Relaxed structures: Si3N4

One point defect at a time was put into Si3N4: N vacancy (site 4 of 4); Si vacancy (site 2 of 2). The perfect cell has 28 atoms. Its lattice was held, and the atoms relaxed.

A neutral N vacancy (site 4 of 4) in Si3N4 (P31c), 28-atom cell, spin-polarized, relaxed in PBEsol (GPAW):
{"group": "P3", "cell": {"a": 7.795, "c": 5.65}, "sites": [["N", "1a", 0, 0, 0.0095], ["N", "1a", 0, 0, 0.5092], ["N", "1b", "1/3", "2/3", 0.8613], ["N", "3d", 0.0048, 0.6861, 0.7636], ["N", "3d", 0.0413, 0.3888, 0.5323], ["N", "3d", 0.3188, 0.3162, 0.2643], ["N", "3d", 0.3958, 0.0517, 0.0306], ["Si", "3d", 0.0818, 0.5122, 0.8046], ["Si", "3d", 0.0886, 0.8347, 0.5101], ["Si", "3d", 0.2536, 0.1679, 0.0107], ["Si", "3d", 0.5194, 0.0957, 0.3064]]}

A neutral Si vacancy (site 2 of 2) in Si3N4 (P31c), 28-atom cell, spin-polarized, relaxed in PBEsol (GPAW):
27
Lattice="0 0 5.6501 7.7947 0 0 -3.8973 6.7504 0" pbc="T T T"
N -0.036 4.458 0.817
Si 1.364 3.454 1.091
Si -1.636 3.794 1.111
Si 0.209 6.17 1.113
N 2.466 0.005 1.328
N 2.63 4.628 1.327
N 6.438 2.137 1.472
N 1.235 2.59 2.613
N -2.265 4.463 2.635
N 1.012 6.424 2.644
Si -0.291 1.733 2.743
Si -2.265 6.192 2.749
N 7.778 0.012 2.805
Si 2.549 5.627 2.754
N 3.957 2.234 3.656
Si 4.141 0.531 3.939
Si 2.356 2.889 3.925
Si 5.28 3.325 3.941
N 2.459 0.067 4.119
N -1.099 2.356 4.12
N 2.685 4.592 4.13
N 4.905 0.09 5.411
N 1.725 2.343 5.459
N 5.028 4.119 5.48
Si 1.65 0.609 5.571
Si 3.548 5.061 5.576
N -3.835 6.723 5.634
